Relaxed structures: BeCdSe2

Films of BeCdSe2 were cut with (010) or (110) faces. Each has the bulk's composition, and bare surfaces. Indices refer to the conventional cell of the ordered crystal (Pmc21). The in-plane lattice was held at the bulk's, and all atoms relaxed.

BeCdSe2 (Pmc21), relaxed in r2SCAN+D3(BJ)-ATM:
{"group": "Pmc2_1", "cell": {"a": 3.876, "b": 6.993, "c": 6.524}, "sites": [["Be", "2b", 0.5, 0.3444, 0.5066], ["Cd", "2a", 0, 0.1743, 0.9999], ["Se", "2a", 0, 0.1917, 0.5975], ["Se", "2b", 0.5, 0.3743, 0.1643]]}

The (010) surface of BeCdSe2 (Pmc21), 13.9 Å film, relaxed in r2SCAN+D3(BJ)-ATM:
16
Lattice="6.5218 0 0 0 3.8764 0 0 0 24.4894" pbc="T T F"
Se 3.787 0 6.361
Cd 6.2 0 7.016
Be 3.391 1.938 7.511
Se 1.137 1.938 7.902
Se 4.402 1.938 9.563
Be 0.111 1.938 9.887
Se 0.701 0 10.952
Cd 3.335 0 10.965
Cd 0.075 0 13.524
Se 3.962 0 13.537
Be 3.372 1.938 14.602
Se 1.141 1.938 14.927
Se 4.398 1.938 16.587
Be 0.13 1.938 16.979
Cd 2.94 0 17.473
Se 0.526 0 18.128

The (110) surface of BeCdSe2 (Pmc21), 13.5 Å film, relaxed in HSE06:
32
Lattice="6.5403 0 0 0 8.0229 0 0 0 24.436" pbc="T T F"
Se 0.524 3.091 6.45
Se 1.085 6.611 6.442
Cd 2.995 2.924 6.927
Be 3.05 6.825 7.192
Se 4.351 5.095 7.406
Cd 0.129 0.742 7.56
Be 0.148 4.956 7.608
Se 3.976 0.677 7.868
Se 0.681 4.999 9.848
Cd 3.331 4.851 9.901
Se 1.097 0.535 10.055
Be 3.338 0.715 10.065
Cd 0.055 2.726 11.047
Be 0.09 6.847 11.042
Se 4.377 6.995 10.98
Se 3.953 2.606 11.175
Se 0.683 6.861 13.261
Be 3.36 2.62 13.394
Cd 3.325 6.742 13.389
Se 1.106 2.473 13.456
Be 0.068 0.729 14.371
Se 4.367 0.91 14.381
Cd 0.061 4.616 14.536
Se 3.951 4.468 14.588
Se 0.706 0.768 16.568
Be 3.419 4.511 16.828
Cd 3.399 0.702 16.876
Se 1.08 4.372 17.03
Be 6.321 2.642 17.244
Cd 6.265 6.544 17.509
Se 4.355 2.856 17.994
Se 3.794 6.376 17.986

The (110) surface of BeCdSe2 (Pmc21), 13.5 Å film, relaxed in PBEsol:
32
Lattice="6.5005 0 0 0 7.9576 0 0 0 24.436" pbc="T T F"
Se 0.509 3.068 6.48
Se 1.063 6.561 6.471
Cd 2.95 2.897 7.035
Be 3.016 6.773 7.247
Se 4.33 5.053 7.425
Cd 0.14 0.744 7.606
Be 0.142 4.917 7.654
Se 3.971 0.673 7.912
Cd 3.314 4.812 9.895
Se 0.683 4.956 9.867
Se 1.096 0.531 10.078
Be 3.326 0.712 10.084
Se 4.354 6.928 10.994
Cd 0.054 2.708 11.055
Be 0.094 6.782 11.061
Se 3.935 2.595 11.177
Se 0.685 6.795 13.259
Se 1.104 2.462 13.442
Be 3.344 2.608 13.375
Cd 3.304 6.682 13.381
Be 0.076 0.721 14.352
Se 4.346 0.902 14.358
Cd 0.064 4.578 14.541
Se 3.934 4.434 14.569
Se 0.72 0.76 16.524
Cd 3.39 0.689 16.83
Be 3.393 4.473 16.782
Se 1.08 4.337 17.011
Be 6.267 2.617 17.189
Cd 6.2 6.493 17.401
Se 4.313 2.829 17.965
Se 3.76 6.322 17.956

The (110) surface of BeCdSe2 (Pmc21), 13.5 Å film, relaxed in r2SCAN:
32
Lattice="6.546 0 0 0 8.0307 0 0 0 24.436" pbc="T T F"
Se 0.525 3.092 6.45
Se 1.082 6.629 6.437
Cd 2.991 2.931 6.958
Be 3.05 6.839 7.181
Se 4.353 5.108 7.398
Cd 0.132 0.748 7.57
Be 0.147 4.965 7.598
Se 3.985 0.68 7.864
Se 0.684 5.003 9.846
Cd 3.336 4.855 9.892
Se 1.098 0.538 10.063
Be 3.343 0.715 10.064
Cd 0.055 2.735 11.044
Be 0.09 6.85 11.045
Se 4.379 6.998 10.982
Se 3.959 2.615 11.168
Se 0.686 6.862 13.268
Be 3.363 2.626 13.391
Cd 3.328 6.742 13.392
Se 1.106 2.479 13.454
Be 0.07 0.73 14.372
Se 4.371 0.908 14.373
Cd 0.063 4.621 14.544
Se 3.957 4.473 14.59
Se 0.712 0.765 16.572
Be 3.42 4.511 16.838
Cd 3.405 0.697 16.866
Se 1.08 4.368 17.039
Be 6.323 2.637 17.256
Cd 6.264 6.545 17.479
Se 4.355 2.848 18
Se 3.798 6.384 17.986

The (110) surface of BeCdSe2 (Pmc21), 13.5 Å film, relaxed in r2SCAN+D3(BJ)-ATM:
32
Lattice="6.5218 0 0 0 7.9967 0 0 0 24.436" pbc="T T F"
Se 1.077 6.603 6.448
Se 0.517 3.079 6.465
Cd 2.978 2.92 6.98
Be 3.038 6.814 7.2
Se 4.339 5.09 7.415
Cd 0.132 0.745 7.593
Be 0.145 4.947 7.614
Se 3.973 0.68 7.887
Cd 3.324 4.836 9.901
Se 0.682 4.984 9.852
Se 1.097 0.534 10.075
Be 3.332 0.714 10.077
Cd 0.053 2.726 11.045
Se 4.365 6.969 10.99
Be 0.09 6.819 11.051
Se 3.944 2.606 11.173
Se 0.683 6.83 13.263
Se 1.105 2.468 13.446
Be 3.351 2.617 13.385
Cd 3.314 6.711 13.391
Be 0.071 0.726 14.359
Se 4.358 0.905 14.361
Cd 0.063 4.6 14.535
Se 3.942 4.452 14.584
Se 0.712 0.76 16.549
Cd 3.393 0.694 16.843
Be 3.406 4.49 16.822
Se 1.079 4.346 17.021
Be 6.299 2.622 17.237
Cd 6.239 6.516 17.456
Se 4.338 2.833 17.988
Se 3.778 6.357 17.971
